Relaxed structures: ZrSiC2

In ZrSiC2, every Zr atom was replaced by Ti or Hf. Each began in the structure of ZrSiC2, and the atoms and the lattice relaxed within its symmetry.

ZrSiC2 (R3m), relaxed in rSCAN (VASP):
{"group": "R3m", "cell": {"a": 3.304, "c": 16.883}, "sites": [["C", "3a", 0, 0, 0.5117], ["C", "3a", 0, 0, 0.9907], ["Si", "3a", 0, 0, 0.6235], ["Zr", "3a", 0, 0, 0.1241]]}

HfSiC2 (R3m), relaxed in rSCAN (VASP):
{"group": "R3m", "cell": {"a": 3.295, "c": 16.659}, "sites": [["C", "3a", 0, 0, 0.5104], ["C", "3a", 0, 0, 0.9917], ["Hf", "3a", 0, 0, 0.1245], ["Si", "3a", 0, 0, 0.6234]]}

TiSiC2 (R3m), held on the lattice of ZrSiC2, relaxed in PBEsol (VASP):
{"group": "R3m", "cell": {"a": 3.287, "c": 16.885}, "sites": [["C", "3a", 0, 0, 0.506], ["C", "3a", 0, 0, 0.9947], ["Si", "3a", 0, 0, 0.6246], ["Ti", "3a", 0, 0, 0.1248]]}

TiSiC2 (R3m), held on the lattice of ZrSiC2, relaxed in PBE (GPAW):
{"group": "R3m", "cell": {"a": 3.315, "c": 16.961}, "sites": [["C", "3a", 0, 0, 0.5059], ["C", "3a", 0, 0, 0.9946], ["Si", "3a", 0, 0, 0.6244], ["Ti", "3a", 0, 0, 0.125]]}

TiSiC2 (R3m), held on the lattice of ZrSiC2, relaxed in rSCAN (VASP):
{"group": "R3m", "cell": {"a": 3.303, "c": 16.884}, "sites": [["C", "3a", 0, 0, 0.5061], ["C", "3a", 0, 0, 0.9944], ["Si", "3a", 0, 0, 0.6243], ["Ti", "3a", 0, 0, 0.1252]]}
